Relaxed structures: La2YAlO6

In La2YAlO6, one Y atom in 4 was replaced by Ca or Lu. All runs used one cell of 40 atoms, in which the atoms and the lattice relaxed.

Ca substituting for Y in La2YAlO6 (R-3), 1 in 4, spin-polarized, relaxed in r2SCAN (VASP):
{"group": "R-3", "cell": {"a": 11.53, "c": 13.602}, "sites": [["Al", "3a", 0, 0, 0], ["Al", "9e", 0, 0.5, 0], ["Ca", "3b", 0, 0, 0.5], ["La", "6c", 0, 0, 0.2443], ["La", "18f", 0.0041, 0.5023, 0.2408], ["O", "18f", 0.0133, 0.8008, 0.2549], ["O", "18f", 0.0171, 0.301, 0.2508], ["O", "18f", 0.0304, 0.8807, 0.9184], ["O", "18f", 0.0496, 0.1881, 0.4148], ["Y", "9d", 0, 0.5, 0.5]]}

Ca substituting for Y in La2YAlO6 (R-3), 1 in 4, spin-polarized, relaxed in PBEsol (VASP):
{"group": "R-3", "cell": {"a": 11.496, "c": 13.497}, "sites": [["Al", "3a", 0, 0, 0], ["Al", "9e", 0, 0.5, 0], ["Ca", "3b", 0, 0, 0.5], ["La", "6c", 0, 0, 0.2423], ["La", "18f", 0.0043, 0.5024, 0.2398], ["O", "18f", 0.0132, 0.8017, 0.2542], ["O", "18f", 0.0168, 0.3017, 0.2504], ["O", "18f", 0.0291, 0.8796, 0.9175], ["O", "18f", 0.0491, 0.1884, 0.416], ["Y", "9d", 0, 0.5, 0.5]]}

Lu substituting for Y in La2YAlO6 (R-3), 1 in 4, relaxed in r2SCAN (VASP):
{"group": "R-3", "cell": {"a": 11.48, "c": 13.633}, "sites": [["Al", "3a", 0, 0, 0], ["Al", "9e", 0, 0.5, 0], ["La", "6c", 0, 0, 0.2434], ["La", "18f", 0.0015, 0.5009, 0.2432], ["Lu", "3b", 0, 0, 0.5], ["O", "18f", 0.0148, 0.3, 0.254], ["O", "18f", 0.0171, 0.8005, 0.2515], ["O", "18f", 0.0313, 0.8807, 0.919], ["O", "18f", 0.0496, 0.1803, 0.4145], ["Y", "9d", 0, 0.5, 0.5]]}

Lu substituting for Y in La2YAlO6 (R-3), 1 in 4, relaxed in PBEsol (VASP):
{"group": "R-3", "cell": {"a": 11.447, "c": 13.529}, "sites": [["Al", "3a", 0, 0, 0], ["Al", "9e", 0, 0.5, 0], ["La", "6c", 0, 0, 0.2422], ["La", "18f", 0.0015, 0.5009, 0.242], ["Lu", "3b", 0, 0, 0.5], ["O", "18f", 0.0149, 0.301, 0.2532], ["O", "18f", 0.0172, 0.8014, 0.2507], ["O", "18f", 0.0304, 0.8799, 0.9182], ["O", "18f", 0.0487, 0.1803, 0.4151], ["Y", "9d", 0, 0.5, 0.5]]}
